Y2InGaO6 (P-3m1)

Y2InGaO6 was derived from Sc2InGaO6 (P-3m1; itself made from ScInO3 by substitution) by replacing Sc by Y.

How was it computed?
The geometry is from PBEsol (VASP, 520 eV cutoff) under symmetry constraints. Values from the machine-learned potential MACE-MPA-0 follow a separate relaxation.

Computing times, on virtual CPUs of a shared server
Method | k-points | One run
PBEsol (VASP) | 10×10×3 | 4.4 min on 1 CPU
MACE-MPA-0 | n/a | under 1 s on 1 CPU
One run is the wall time to compute the 10-atom cell from scratch, at fixed geometry with those k-points, plus any analysis of its bands, orbitals and charges, which differs between methods.

A machine-learned potential finds that this structure, once disturbed, distorts and gains at least 148 meV per atom.

What does the calculation predict?
Property | PBEsol | MACE-MPA-0
Band gap (eV) | 1.19 | n/a
Formation energy (eV/atom) | −2.392 | −2.452
Volume per atom (Å³) | 13.97 | 14.51
Harmonic-mean electron mass (m_e) | 0.235 | n/a

In PBEsol the gap is indirect; the valence edge is mainly O p.

What is known of its stability?
At 0 K, MACE-MPA-0 finds it unstable against strain.

Where are the atoms?
The crystal is trigonal (P-3m1). Its primitive cell in extended XYZ format, in Å:
10
Lattice="3.5556 0 0 -1.7778 3.0792 0 0 0 12.759" pbc="T T T"
O 0 0 9.508
O 0 0 3.251
O 1.778 1.026 0.984
O 1.778 1.026 5.534
O 0 2.053 11.775
O 0 2.053 7.225
Y 1.778 1.026 3.256
Y 0 2.053 9.503
Ga 0 0 6.38
In 0 0 0

Y has 5 O at 2.05 to 2.28 Å; In has 6 O at 2.28 Å; Ga has 6 O at 2.22 Å.